Relaxed structures: Ta2MoCo9

Films of Ta2MoCo9 with (0001) faces were cut to different thicknesses. Each has the bulk's composition, and bare surfaces. Indices refer to the conventional cell of the ordered crystal (R-3m). The in-plane lattice was held at the bulk's, and all atoms relaxed.

The (0001) surface of Ta2MoCo9 (R-3m), 6.1 Å film, relaxed in PBEsol (VASP):
12
Lattice="5.0635 0 0 -2.5317 4.3851 0 0 0 17.2368" pbc="T T F"
Ta 0 0 6.581
Co 2.532 0.012 6.645
Co 1.277 2.186 6.645
Co 3.787 2.186 6.645
Co 0 1.462 8.618
Mo 2.532 1.462 8.618
Co -1.266 3.654 8.618
Co 1.266 3.654 8.618
Co 1.277 0.737 10.592
Co 3.787 0.737 10.592
Co 2.532 2.911 10.592
Ta 0 2.923 10.656

The (0001) surface of Ta2MoCo9 (R-3m), 12.3 Å film, relaxed in PBEsol (VASP):
24
Lattice="5.0635 0 0 -2.5317 4.3851 0 0 0 23.3764" pbc="T T F"
Ta 0 0 6.587
Co 2.532 0.013 6.648
Co 1.278 2.186 6.648
Co 3.786 2.186 6.648
Co 0 1.456 8.607
Mo 2.532 1.462 8.618
Co -1.271 3.657 8.607
Co 1.271 3.657 8.607
Co 1.203 0.694 10.634
Co 3.861 0.694 10.634
Co 2.532 2.997 10.634
Ta 0 2.923 10.738
Ta 2.532 1.462 12.638
Co 0 1.389 12.742
Co -1.329 3.691 12.742
Co 1.329 3.691 12.742
Co 1.261 0.728 14.77
Co 3.803 0.728 14.77
Mo 0 2.923 14.758
Co 2.532 2.929 14.77
Co -1.254 2.199 16.729
Co 1.254 2.199 16.729
Co 0 4.372 16.729
Ta 0 0 16.789

The (0001) surface of Ta2MoCo9 (R-3m), 18.4 Å film, relaxed in PBEsol (VASP):
36
Lattice="5.0635 0 0 -2.5317 4.3851 0 0 0 29.5159" pbc="T T F"
Ta 0 0 6.587
Co 2.532 0.014 6.646
Co 1.278 2.186 6.646
Co 3.786 2.186 6.646
Co 0 1.456 8.603
Mo 2.532 1.462 8.621
Co -1.271 3.657 8.603
Co 1.271 3.657 8.603
Co 1.202 0.694 10.632
Co 3.861 0.694 10.632
Co 2.532 2.997 10.632
Ta 0 2.923 10.738
Ta 2.532 1.462 12.64
Co 0 1.392 12.747
Co -1.327 3.689 12.747
Co 1.327 3.689 12.747
Co 1.266 0.731 14.758
Co 3.798 0.731 14.758
Mo 0 2.923 14.758
Co 2.532 2.923 14.758
Co 2.532 0.07 16.769
Co 1.327 2.157 16.769
Co 3.737 2.157 16.769
Ta 0 0 16.876
Ta 0 2.923 18.778
Co 1.33 0.768 18.884
Co 3.734 0.768 18.884
Co 2.532 2.85 18.884
Mo 0 0 20.895
Co 2.532 0.006 20.913
Co 1.271 2.19 20.913
Co 3.792 2.19 20.913
Co 0 1.448 22.87
Ta 2.532 1.462 22.929
Co -1.278 3.661 22.87
Co 1.278 3.661 22.87
